Tetragonal VRuMn2 from first principles

VRuMn2 was derived from VRuCo2 (P4/mmm) by replacing Co by Mn.

How was it computed?
We optimised the atoms and lattice with plane-wave PBEsol in VASP, keeping the symmetry. For comparison we relaxed it with the machine-learned potential PET-OMat-S and TM (VASP).

Computing times, on virtual CPUs of a shared Intel Xeon server
Method | k-points | One run
PBEsol (VASP) | 10×10×10 | 3 min on 1 CPU
r2SCAN+SOC (VASP) | 10×10×10 | 11 min on 16 CPUs
TM (VASP) | 10×10×10 | 2.9 min on 12 CPUs
RPA@PBEsol (VASP) | n/a | 90 min on 16 CPUs
PET-OMat-S | n/a | under 1 s on 1 CPU
One run is the wall time to compute the 4-atom cell from scratch, at fixed geometry with those k-points, plus any analysis of its bands, orbitals and charges, which differs between methods. The RPA's time for a cell covers about twenty starts of its program, on the primitive cell and several k-meshes, which count as one run.

A machine-learned potential finds that this structure, once disturbed, distorts and gains at least 66 meV per atom. The formation energy's elemental references include antiferromagnetic fcc Mn. The Fermi velocity is from interpolated bands, which at times puts it 10 to 20% too low. TM is Tao and Mo's meta-GGA, which comes from an expansion of the density matrix. The density of states is a broadened average over interpolated bands, and can be 20% or more from the value at the Fermi level itself. Bulk VRuMn2 was computed with parallel spins. At its relaxed geometry under PBEsol, the lower of two antiparallel starts ends about 50 meV per magnetic atom lower, so the moment, gap and stability given are not the ground state's.

What does the calculation predict?
Property | PBEsol | PET-OMat-S | TM
Formation energy (eV/atom) | 0.007 | −0.035 | n/a
Spin moment per atom (μB) | 0.72 | n/a | 0.96
Volume per atom (Å³) | 12.07 | 13.01 | n/a
Density of states at E_F (states/eV per atom) | 1.34 | n/a | 1.01
Highest phonon at Γ (cm⁻¹) | 314 | 290 | n/a
Mean Fermi velocity (10⁵ m/s) | 3.0 | n/a | 3.3

It has no band gap in PBEsol, and the states at the Fermi level are mainly Mn d.

What is known of its stability?
At 0 K, PBEsol finds it unstable against strain. The RPA's numerical error is about 5 meV per atom in a crystal with a clear gap and 15 in one without (40 in a magnetic metal), or at times three times that, so it doesn't resolve smaller differences. Its formation energies count from magnetic elements whose own energies can be 0.1 to 0.2 eV per atom off. In RPA@PBEsol (VASP), at the PBEsol geometry and so with some strain energy, this crystal's formation energy from the elements is 0.004 eV/atom.

Where are the atoms?
The crystal is tetragonal (P4/mmm). Its primitive cell in extended XYZ format, in Å:
4
Lattice="3.5567 0 0 0 3.5567 0 0 0 3.816" pbc="T T T"
V 0 0 0
Mn 0 1.778 1.908
Mn 1.778 0 1.908
Ru 1.778 1.778 0